MnV2S4 (P-1)

MnV2S4 was modelled from MnCr2S4 (C2/m) by replacing Cr by V.

We optimised the atoms and lattice with plane-wave PBEsol in VASP, keeping the symmetry. We then ran the hybrid HSE06 (our DFT code) on the result. For comparison we relaxed it with the machine-learned potential SevenNet-0.

Computing times, on virtual CPUs of a shared AMD EPYC server
Method | k-points | One run
PBEsol (VASP) | 6×5×5 | not given
r2SCAN (our DFT code) | 6×5×5 | 45 s on 2 CPUs
HSE06 (our DFT code) | 6×5×5 | 70 s on 12 CPUs
HSE12 (our DFT code) | 3×3×3 | 1.8 min on 2 CPUs
HSE06 (VASP) | 3×3×3 | not given
SevenNet-0 | n/a | under 1 s on 1 CPU
PBEsol+DMFT (w2dynamics) | 12×6×12 | not given
One run is the wall time to compute the 14-atom cell from scratch, at fixed geometry with those k-points, plus any analysis of its bands, orbitals and charges, which differs between methods. DMFT's k-points and times are for primitive cells, which can have fewer atoms, and one run covers its bands and all the iterations of its loop.

To within 0.02 Å, the relaxed crystal has the higher symmetry C2/m. In a test of crystals so near a higher symmetry, about one in twenty had stopped over 1 meV per atom short of its minimum. The formation energy's elemental references include antiferromagnetic fcc Mn and the S8 molecule. HSE06 tends to make a metal's bands too wide and its moments too large, so a GGA is often nearer to measurement. The density of states is a broadened average over interpolated bands, and can be 20% or more from the value at the Fermi level itself. Bulk MnV2S4 was computed with one antiparallel order, which can lower its symmetry. At its relaxed geometry under PBEsol, the parallel order ends about 45 meV per magnetic atom lower, so the moment, gap and stability given are not the ground state's.

data_MnV2S4
_symmetry_space_group_name_H-M 'P-1'
_symmetry_Int_Tables_number 2
_cell_length_a 3.179
_cell_length_b 5.768
_cell_length_c 6.281
_cell_angle_alpha 114.55
_cell_angle_beta 104.54
_cell_angle_gamma 90.08
loop_
_atom_site_label
_atom_site_fract_x
_atom_site_fract_y
_atom_site_fract_z
S1 0.1054 0.4463 0.2117
S2 0.3611 0.025 0.7222
V1 0.2591 0.3135 0.5159
Mn1 0 0 0

Property | PBEsol | HSE06 | SevenNet-0
Formation energy (eV/atom) | −0.972 | n/a | −0.877
Volume per atom (Å³) | 14.38 | n/a | 15.33
Bulk modulus (GPa) | n/a | n/a | 47
Density of states within 0.4 eV of E_F (states/eV per atom) | 0.76 | 0.24 | n/a

It has no band gap in PBEsol, and the states at the Fermi level are mainly V d and Mn d. It has none in HSE06 either. In our DFT code, PBEsol gives a volume per atom of 13.82 Å³. r2SCAN in our DFT code disagrees on the volume per atom, giving 17.05 Å³. LDA in our DFT code has no result, as its electronic state failed the program's own checks. Dynamical mean-field theory (PBEsol+DMFT in w2dynamics; U = 6 eV and J = 0.76 eV on Mn d; U = 4.9 eV and J = 0.64 eV on V d; a static U of 3 eV on S p) describes the paramagnet at 600 K. Such results depend on U and J, and some true Mott insulators stay metals. The paramagnet is a bad metal, in which d electrons of Mn scatter too strongly to form quasiparticles, so it has no mass enhancement. It has unscreened d moments of up to 3.8 μB.

At 0 K, r2SCAN in our DFT code finds no imaginary vibration at the zone centre.